Relaxed structures: LaNiBN

In LaNiBN, every La atom was replaced by Al or Ca. Each began in the structure of LaNiBN, and the atoms and the lattice relaxed within its symmetry.

AlNiBN (P4/nmm), unstable to distortion according to a learned potential, relaxed in PBE (VASP):
{"group": "P4/nmm", "origin": 2, "cell": {"a": 3.435, "c": 6.464}, "sites": [["Al", "2c", 0.25, 0.25, 0.807], ["B", "2c", 0.25, 0.25, 0.3035], ["N", "2c", 0.25, 0.25, 0.09], ["Ni", "2b", 0.25, 0.75, 0.5]]}

AlNiBN (P4/nmm), unstable to distortion according to a learned potential, relaxed in r2SCAN (our DFT code):
{"group": "P4/nmm", "origin": 2, "cell": {"a": 3.379, "c": 6.482}, "sites": [["Al", "2c", 0.25, 0.25, 0.8115], ["B", "2c", 0.25, 0.25, 0.3057], ["N", "2c", 0.25, 0.25, 0.0931], ["Ni", "2b", 0.25, 0.75, 0.5]]}

CaNiBN (P4/nmm), relaxed in PBE (VASP):
{"group": "P4/nmm", "origin": 2, "cell": {"a": 3.533, "c": 7.624}, "sites": [["B", "2c", 0.25, 0.25, 0.3453], ["Ca", "2c", 0.25, 0.25, 0.8406], ["N", "2c", 0.25, 0.25, 0.1629], ["Ni", "2b", 0.25, 0.75, 0.5]]}

CaNiBN (P4/nmm), relaxed in r2SCAN (our DFT code):
{"group": "P4/nmm", "origin": 2, "cell": {"a": 3.501, "c": 7.608}, "sites": [["B", "2c", 0.25, 0.25, 0.3462], ["Ca", "2c", 0.25, 0.25, 0.8418], ["N", "2c", 0.25, 0.25, 0.1639], ["Ni", "2b", 0.25, 0.75, 0.5]]}

CaNiBN (P4/nmm), held on the lattice of LaNiBN, relaxed in PBEsol (our DFT code):
{"group": "P4/nmm", "origin": 2, "cell": {"a": 3.704, "c": 7.375}, "sites": [["B", "2c", 0.25, 0.25, 0.3541], ["Ca", "2c", 0.25, 0.25, 0.8364], ["N", "2c", 0.25, 0.25, 0.1655], ["Ni", "2b", 0.25, 0.75, 0.5]]}

CaNiBN (P4/nmm), held on the lattice of LaNiBN, relaxed in PBE (VASP):
{"group": "P4/nmm", "origin": 2, "cell": {"a": 3.75, "c": 7.453}, "sites": [["B", "2c", 0.25, 0.25, 0.3517], ["Ca", "2c", 0.25, 0.25, 0.8354], ["N", "2c", 0.25, 0.25, 0.1653], ["Ni", "2b", 0.25, 0.75, 0.5]]}

CaNiBN (P4/nmm), held on the lattice of LaNiBN, relaxed in r2SCAN (our DFT code):
{"group": "P4/nmm", "origin": 2, "cell": {"a": 3.731, "c": 7.46}, "sites": [["B", "2c", 0.25, 0.25, 0.3525], ["Ca", "2c", 0.25, 0.25, 0.8362], ["N", "2c", 0.25, 0.25, 0.1667], ["Ni", "2b", 0.25, 0.75, 0.5]]}
